Cubic FeRhNi2 from first principles

FeRhNi2 was built from FeCoNi2 (F-43m; itself made from Ni3Fe by substitution) by replacing Co by Rh.

Method
PBEsol: plane-wave DFT (Quantum ESPRESSO), gave the structure
MACE-MPA-0: machine-learned potential, relaxed for itself

Computing times, on virtual CPUs of a shared server
Method | k-points | One run
PBEsol (Quantum ESPRESSO) | 13×13×13 | 2 min on 6 CPUs
MACE-MPA-0 | n/a | under 1 s on 1 CPU
One run is the wall time to compute the 4-atom cell from scratch, at fixed geometry with those k-points, plus any analysis of its bands, orbitals and charges, which differs between methods.

A machine-learned potential finds that this structure, once disturbed, distorts and gains at least 103 meV per atom. The density of states is a broadened average over interpolated bands, and can be 20% or more from the value at the Fermi level itself. The Fermi velocity is from interpolated bands, which at times puts it 10 to 20% too low. The spins were started parallel, and another order may lie lower.

Structure
data_FeRhNi2
_symmetry_space_group_name_H-M 'F-43m'
_symmetry_Int_Tables_number 216
_cell_length_a 5.724
_cell_length_b 5.724
_cell_length_c 5.724
_cell_angle_alpha 90
_cell_angle_beta 90
_cell_angle_gamma 90
loop_
_atom_site_label
_atom_site_fract_x
_atom_site_fract_y
_atom_site_fract_z
Fe1 0 0 0
Rh1 0.25 0.25 0.25
Ni1 0.25 0.25 0.75
Ni2 0 0 0.5

Properties
Property | PBEsol | MACE-MPA-0
Formation energy (eV/atom) | 0.079 | 0.055
Spin moment per atom (μB) | 1.22 | n/a
Volume per atom (Å³) | 11.72 | 12.32
Density of states at E_F (states/eV per atom) | 1.33 | n/a
Mean Fermi velocity (10⁵ m/s) | 1.8 | n/a

It has no band gap in PBEsol, and the states at the Fermi level are mainly Ni d and Rh d.

Stability
At 0 K, MACE-MPA-0 finds it unstable against strain. In PBEsol it is unstable against its elements.